Relaxed structures: Sr2ZnO3

One point defect at a time was put into Sr2ZnO3: O vacancy (next to 2 Zn); Zn vacancy. The perfect cell has 30 atoms. Its lattice was held, and the atoms relaxed.

A neutral O vacancy (next to 2 Zn) in Sr2ZnO3 (Immm), 30-atom cell, relaxed in HSE06:
{"group": "C2/m", "cell": {"a": 11.171, "b": 12.961, "c": 8.015, "beta": 129.43}, "sites": [["O", "4h", 0, 0.1629, 0.5], ["O", "4i", 0.1062, 0.5, 0.4117], ["O", "4i", 0.1984, 0, 0.7898], ["O", "8j", 0.1006, 0.346, 0.8992], ["O", "8j", 0.1888, 0.1587, 0.2863], ["Sr", "4h", 0, 0.3532, 0.5], ["Sr", "8j", 0.1004, 0.155, 0.8933], ["Sr", "8j", 0.2011, 0.3518, 0.3046], ["Zn", "2c", 0, 0, 0.5], ["Zn", "4i", 0.1024, 0.5, 0.8984], ["Zn", "4i", 0.1914, 0, 0.2833]]}

A neutral O vacancy (next to 2 Zn) in Sr2ZnO3 (Immm), 30-atom cell, relaxed in PBEsol:
{"group": "C2/m", "cell": {"a": 11.092, "b": 12.841, "c": 7.963, "beta": 129.18}, "sites": [["O", "4h", 0, 0.164, 0.5], ["O", "4i", 0.1001, 0.5, 0.399], ["O", "4i", 0.1976, 0, 0.7886], ["O", "8j", 0.1017, 0.3415, 0.9013], ["O", "8j", 0.1837, 0.1531, 0.2846], ["Sr", "4h", 0, 0.3526, 0.5], ["Sr", "8j", 0.1005, 0.1532, 0.8924], ["Sr", "8j", 0.1971, 0.3531, 0.2982], ["Zn", "2c", 0, 0, 0.5], ["Zn", "4i", 0.113, 0.5, 0.8938], ["Zn", "4i", 0.2109, 0, 0.2925]]}

A neutral O vacancy (next to 2 Zn) in Sr2ZnO3 (Immm), 30-atom cell, relaxed in r2SCAN:
{"group": "C2/m", "cell": {"a": 11.166, "b": 12.945, "c": 8.012, "beta": 129.39}, "sites": [["O", "4h", 0, 0.1629, 0.5], ["O", "4i", 0.1053, 0.5, 0.4102], ["O", "4i", 0.197, 0, 0.7898], ["O", "8j", 0.1009, 0.3457, 0.8999], ["O", "8j", 0.1886, 0.1582, 0.2877], ["Sr", "4h", 0, 0.3533, 0.5], ["Sr", "8j", 0.1001, 0.1541, 0.8935], ["Sr", "8j", 0.2006, 0.3523, 0.3037], ["Zn", "2c", 0, 0, 0.5], ["Zn", "4i", 0.1037, 0.5, 0.8981], ["Zn", "4i", 0.1948, 0, 0.2843]]}

A neutral Zn vacancy in Sr2ZnO3 (Immm), 30-atom cell, spin-polarized, relaxed in HSE06:
{"group": "C2/m", "cell": {"a": 11.171, "b": 12.961, "c": 8.015, "beta": 129.43}, "sites": [["O", "2c", 0, 0, 0.5], ["O", "4g", 0, 0.1771, 0], ["O", "4i", 0.1005, 0.5, 0.888], ["O", "4i", 0.213, 0, 0.3242], ["O", "8j", 0.1003, 0.3468, 0.4023], ["O", "8j", 0.2008, 0.1535, 0.8014], ["Sr", "4g", 0, 0.3553, 0], ["Sr", "8j", 0.0917, 0.1484, 0.3828], ["Sr", "8j", 0.2166, 0.3507, 0.8123], ["Zn", "4i", 0.0938, 0.5, 0.3969], ["Zn", "4i", 0.199, 0, 0.7962]]}

A neutral Zn vacancy in Sr2ZnO3 (Immm), 30-atom cell, spin-polarized, relaxed in PBEsol:
{"group": "C2/m", "cell": {"a": 11.092, "b": 12.841, "c": 7.963, "beta": 129.18}, "sites": [["O", "2c", 0, 0, 0.5], ["O", "4g", 0, 0.177, 0], ["O", "4i", 0.1022, 0.5, 0.8902], ["O", "4i", 0.2134, 0, 0.3224], ["O", "8j", 0.0965, 0.344, 0.3976], ["O", "8j", 0.2009, 0.1517, 0.8009], ["Sr", "4g", 0, 0.3558, 0], ["Sr", "8j", 0.0929, 0.1477, 0.3818], ["Sr", "8j", 0.2137, 0.3512, 0.8078], ["Zn", "4i", 0.0943, 0.5, 0.3982], ["Zn", "4i", 0.2002, 0, 0.7965]]}

A neutral Zn vacancy in Sr2ZnO3 (Immm), 30-atom cell, spin-polarized, relaxed in r2SCAN:
{"group": "C2/m", "cell": {"a": 11.166, "b": 12.945, "c": 8.012, "beta": 129.39}, "sites": [["O", "2c", 0, 0, 0.5], ["O", "4g", 0, 0.177, 0], ["O", "4i", 0.1015, 0.5, 0.8896], ["O", "4i", 0.2151, 0, 0.3252], ["O", "8j", 0.0963, 0.3451, 0.3978], ["O", "8j", 0.2011, 0.1513, 0.8009], ["Sr", "4g", 0, 0.3557, 0], ["Sr", "8j", 0.0929, 0.1476, 0.3821], ["Sr", "8j", 0.2143, 0.3511, 0.8087], ["Zn", "4i", 0.0934, 0.5, 0.397], ["Zn", "4i", 0.1995, 0, 0.7964]]}
